Relaxed structures: TlInAsI

In TlInAsI, every I atom was replaced by Cl or Br. Each began in the structure of TlInAsI, and the atoms and the lattice relaxed within its symmetry.

TlInAsBr (Fmmm), relaxed in PBE (GPAW):
{"group": "Fmmm", "cell": {"a": 7.231, "b": 11.194, "c": 12.255}, "sites": [["As", "8i", 0, 0, 0.3211], ["Br", "8h", 0, 0.1694, 0], ["In", "8g", 0.2106, 0, 0.5], ["Tl", "8f", 0.25, 0.25, 0.25]]}

TlInAsBr (Fmmm), held on the lattice of TlInAsI, relaxed in PBE (GPAW):
{"group": "Fmmm", "cell": {"a": 7.467, "b": 11.585, "c": 12.346}, "sites": [["As", "8i", 0, 0, 0.3231], ["Br", "8h", 0, 0.1607, 0], ["In", "8g", 0.2074, 0, 0.5], ["Tl", "8f", 0.25, 0.25, 0.25]]}
